Relaxed structures: Mg3Zn4O7

In Mg3Zn4O7, every Zn atom was replaced by Cu or Cd. Each began in the structure of Mg3Zn4O7, and the atoms and the lattice relaxed within its symmetry.

Mg3Cd4O7 (R3m), held on the lattice of Mg3Zn4O7, relaxed in PBE (VASP):
{"group": "R3m", "cell": {"a": 3.268, "c": 55.927}, "sites": [["Cd", "3a", 0, 0, 0.1513], ["Cd", "3a", 0, 0, 0.4319], ["Cd", "3a", 0, 0, 0.7128], ["Cd", "3a", 0, 0, 0.9935], ["Mg", "3a", 0, 0, 0.2786], ["Mg", "3a", 0, 0, 0.5706], ["Mg", "3a", 0, 0, 0.8623], ["O", "3a", 0, 0, 0.0304], ["O", "3a", 0, 0, 0.1889], ["O", "3a", 0, 0, 0.3116], ["O", "3a", 0, 0, 0.4688], ["O", "3a", 0, 0, 0.604], ["O", "3a", 0, 0, 0.7496], ["O", "3a", 0, 0, 0.8958]]}
